Orthorhombic MnCoB3 from first principles

The starting structure is that of VCoB3 (Cmcm), with V replaced by Mn.

Method
VASP relaxed the atoms and the lattice in PBE, with PBE PAW potentials (B, Mn_pv, Co), a 520 eV cutoff, Gaussian smearing of 0.1 eV and 9×9×9 k-points along the computed cell's own vectors. The spins are collinear and spin–orbit coupling is left out, so no moment has an orbital part. An atom's moment is the part within a sphere round it, so the atoms' moments needn't add up to the cell's. In a test, such moments on V to Ni lay typically 0.2 to 0.4 μB from measured ordered moments. In a test, a search of spin orders like the one below ended with antiparallel spins for three in four known antiferromagnets, and with parallel ones for seven in eight ferromagnets.

Computing times, on virtual CPUs of a shared Intel Xeon server
Method | k-points | Work | Runs | Total CPU time
PBE (VASP) | 9×9×9 | 1 cell of 10 atoms, relaxed | 7 | 2.7 h
A total includes any relaxation, mostly from another method's geometry, and further runs for band edges, spin states, other properties or references, whose cells and meshes can differ.

The PBE formation energy is against the pure elements, each relaxed by the same method, and has no fitted corrections. In a test on known compounds, such values lay typically 0.05 eV per atom from measured enthalpies, and over 0.18 in one case of ten. It doesn't show whether the crystal is stable against other compounds.

Results
Net spin moment of the 10-atom cell: PBE gives 3.65 μB
Formation energy: PBE gives −0.333 eV/atom
Volume: PBE gives 7.65 Å³ per atom

In PBE the state given has parallel spins, and no gap or one of under 0.1 eV. Its spins started with sizes of 4 μB on Mn and 2.5 μB on Co. The crystal was first relaxed from a start with parallel spins, and two other patterns of signs were then tried at that geometry. The first state is the one given. The nearest other had antiparallel spins that cancel, and lay 13 meV per atom of Mn above it. An order that wasn't tried may lie lower. The relaxation kept the symmetry of the atoms and their starting spins. Any distortions of under 0.02 Å were then averaged out.

Structure
The crystal is orthorhombic (Cmcm). Its 10-atom cell in extended XYZ format, in Å:
10
Lattice="0 0 -2.9733 -2.9428 0 0 -1.4714 8.7377 0" pbc="T T T"
B -2.943 6.584 -2.23
B -1.471 2.154 -0.743
B -2.943 8.306 -2.23
B -1.471 0.432 -0.743
B -2.943 5.619 -0.743
B -1.471 3.119 -2.23
Mn -2.943 1.296 -2.23
Mn -1.471 7.442 -0.743
Co -1.471 5.171 -2.23
Co -2.943 3.566 -0.743

Spin moments in μB, in the same order of atoms:
PBE: −0.02 −0.02 −0.02 −0.02 −0.01 −0.01 1.75 1.75 0.14 0.14